Relaxed structures: ScIn4Ga3N8

In ScIn4Ga3N8, one In atom in 8 (site 2 of 4) was replaced by Zn or Cd. All runs used one cell of 32 atoms, in which the atoms and the lattice relaxed.

ScIn4Ga3N8 (Cm), relaxed in r2SCAN:
{"group": "Cm", "cell": {"a": 12.44, "b": 3.395, "c": 11.838, "beta": 118.14}, "sites": [["Ga", "2a", 0.2523, 0, 0.7983], ["Ga", "2a", 0.4932, 0, 0.0703], ["Ga", "2a", 0.4953, 0.5, 0.8367], ["In", "2a", 0.2438, 0.5, 0.03], ["In", "2a", 0.244, 0, 0.2882], ["In", "2a", 0.2575, 0.5, 0.5516], ["In", "2a", 0.4993, 0.5, 0.3271], ["N", "2a", 0.0457, 0.5, 0.9374], ["N", "2a", 0.047, 0, 0.1722], ["N", "2a", 0.0627, 0.5, 0.4523], ["N", "2a", 0.0693, 0, 0.7182], ["N", "2a", 0.3063, 0.5, 0.2307], ["N", "2a", 0.3119, 0.5, 0.7537], ["N", "2a", 0.316, 0, 0.9806], ["N", "2a", 0.3233, 0, 0.4943], ["Sc", "2a", 0.0125, 0.5, 0.5983]]}

ScIn4Ga3N8 (Cm), relaxed in PBEsol:
{"group": "Cm", "cell": {"a": 12.416, "b": 3.387, "c": 11.809, "beta": 118.09}, "sites": [["Ga", "2a", 0.252, 0, 0.7978], ["Ga", "2a", 0.4932, 0, 0.0708], ["Ga", "2a", 0.4954, 0.5, 0.8364], ["In", "2a", 0.2435, 0.5, 0.0301], ["In", "2a", 0.2438, 0, 0.2883], ["In", "2a", 0.2576, 0.5, 0.5514], ["In", "2a", 0.4992, 0.5, 0.3275], ["N", "2a", 0.0458, 0.5, 0.9375], ["N", "2a", 0.047, 0, 0.1727], ["N", "2a", 0.0628, 0.5, 0.4527], ["N", "2a", 0.069, 0, 0.7174], ["N", "2a", 0.3063, 0.5, 0.2308], ["N", "2a", 0.312, 0.5, 0.7535], ["N", "2a", 0.3158, 0, 0.9806], ["N", "2a", 0.3239, 0, 0.4944], ["Sc", "2a", 0.0124, 0.5, 0.5982]]}

Zn substituting for In (site 2 of 4) in ScIn4Ga3N8 (Cm), 1 in 8, relaxed in r2SCAN:
32
Lattice="6.1723 -1.6849 -0.0039 0.0023 -6.7313 -0.0001 -0.6501 1.6828 -10.4294" pbc="T T T"
In 2.186 -3.381 -10.081
In 2.17 0.013 -10.082
Ga 5.077 -5.07 -9.674
Ga 5.061 -1.666 -9.674
N 5.219 -6.736 -8.602
N 5.137 -3.367 -8.623
N 1.784 -3.435 -8.004
N 1.819 0.075 -7.996
Zn 0.762 -5.055 -7.423
In 0.766 -1.672 -7.412
In 3.728 -6.717 -7.035
In 3.658 -3.389 -7.019
N 3.822 -5.054 -5.706
N 3.789 -1.685 -5.733
N 0.643 -5.052 -5.387
N 0.623 -1.678 -5.277
In 5.691 -5.077 -4.699
In 5.668 -1.659 -4.716
Sc 2.359 -5.052 -4.222
Sc 2.384 -1.682 -4.185
N 2.412 -6.726 -2.94
N 2.409 -3.373 -2.942
N 5.221 -5.052 -2.584
N 5.209 -1.682 -2.596
Ga 4.233 -6.729 -2.106
Ga 4.228 -3.371 -2.106
Ga 0.846 -3.368 -1.703
Ga 0.84 0.002 -1.712
N 0.916 -5.05 -0.651
N 0.904 -1.682 -0.652
N 4.026 -6.737 -0.2
N 4.004 -3.361 -0.193

Zn substituting for In (site 2 of 4) in ScIn4Ga3N8 (Cm), 1 in 8, relaxed in PBEsol:
32
Lattice="6.1588 -1.6807 -0.0008 0.0021 -6.7151 -0.0004 -0.654 1.6783 -10.4087" pbc="T T T"
In 2.174 -3.373 -10.056
In 2.158 0.012 -10.058
Ga 5.06 -5.059 -9.647
Ga 5.044 -1.662 -9.647
N 5.206 -6.72 -8.574
N 5.119 -3.359 -8.598
N 1.772 -3.432 -7.983
N 1.807 0.08 -7.976
Zn 0.749 -5.043 -7.408
In 0.76 -1.669 -7.397
In 3.711 -6.701 -7.017
In 3.643 -3.381 -7
N 3.808 -5.042 -5.688
N 3.776 -1.681 -5.717
N 0.646 -5.04 -5.383
N 0.626 -1.674 -5.267
In 5.678 -5.065 -4.689
In 5.655 -1.654 -4.706
Sc 2.349 -5.04 -4.214
Sc 2.375 -1.678 -4.177
N 2.406 -6.71 -2.941
N 2.404 -3.366 -2.944
N 5.211 -5.039 -2.578
N 5.2 -1.678 -2.591
Ga 4.221 -6.713 -2.105
Ga 4.217 -3.363 -2.105
Ga 0.847 -3.36 -1.702
Ga 0.841 0.002 -1.711
N 0.916 -5.038 -0.648
N 0.903 -1.678 -0.65
N 4.015 -6.721 -0.197
N 3.994 -3.352 -0.19

Cd substituting for In (site 2 of 4) in ScIn4Ga3N8 (Cm), 1 in 8, relaxed in r2SCAN:
32
Lattice="6.2103 -1.6903 0.001 0.0001 -6.7609 -0.0005 -0.662 1.6895 -10.5171" pbc="T T T"
In 2.181 -3.381 -10.2
In 2.196 -0.001 -10.197
Ga 5.068 -5.076 -9.786
Ga 5.065 -1.687 -9.788
N 5.122 -6.763 -8.757
N 5.172 -3.381 -8.711
N 1.884 -3.345 -8.115
N 1.894 -0.031 -8.111
In 0.753 -1.687 -7.479
Cd 0.724 -5.072 -7.43
In 3.742 -6.759 -7.082
In 3.717 -3.384 -7.076
N 3.838 -5.072 -5.767
N 3.826 -1.69 -5.759
N 0.62 -1.688 -5.329
N 0.634 -5.074 -5.222
In 5.697 -5.074 -4.708
In 5.691 -1.688 -4.702
Sc 2.403 -5.073 -4.209
Sc 2.387 -1.689 -4.226
N 2.431 -6.771 -2.956
N 2.427 -3.371 -2.96
N 5.24 -5.066 -2.594
N 5.244 -1.696 -2.587
Ga 4.256 -6.763 -2.123
Ga 4.25 -3.38 -2.124
Ga 0.846 -3.378 -1.726
Ga 0.849 -0.004 -1.722
N 0.909 -5.069 -0.667
N 0.915 -1.693 -0.659
N 4.026 -6.754 -0.219
N 4.028 -3.387 -0.224

Cd substituting for In (site 2 of 4) in ScIn4Ga3N8 (Cm), 1 in 8, relaxed in PBEsol:
32
Lattice="6.1967 -1.6861 0.0043 0.0003 -6.7432 -0.0004 -0.6662 1.6851 -10.4941" pbc="T T T"
In 2.168 -3.373 -10.173
In 2.182 -0.001 -10.17
Ga 5.052 -5.063 -9.757
Ga 5.049 -1.683 -9.758
N 5.111 -6.745 -8.726
N 5.154 -3.372 -8.684
N 1.87 -3.343 -8.092
N 1.882 -0.024 -8.088
In 0.745 -1.682 -7.461
Cd 0.713 -5.059 -7.414
In 3.729 -6.741 -7.061
In 3.701 -3.376 -7.055
N 3.825 -5.059 -5.747
N 3.812 -1.686 -5.74
N 0.623 -1.683 -5.316
N 0.636 -5.061 -5.221
In 5.685 -5.062 -4.697
In 5.678 -1.683 -4.692
Sc 2.394 -5.059 -4.203
Sc 2.379 -1.685 -4.217
N 2.425 -6.753 -2.957
N 2.42 -3.363 -2.961
N 5.231 -5.053 -2.587
N 5.235 -1.691 -2.581
Ga 4.245 -6.745 -2.121
Ga 4.238 -3.371 -2.123
Ga 0.847 -3.369 -1.725
Ga 0.85 -0.003 -1.721
N 0.909 -5.056 -0.664
N 0.915 -1.688 -0.656
N 4.016 -6.737 -0.215
N 4.017 -3.378 -0.22
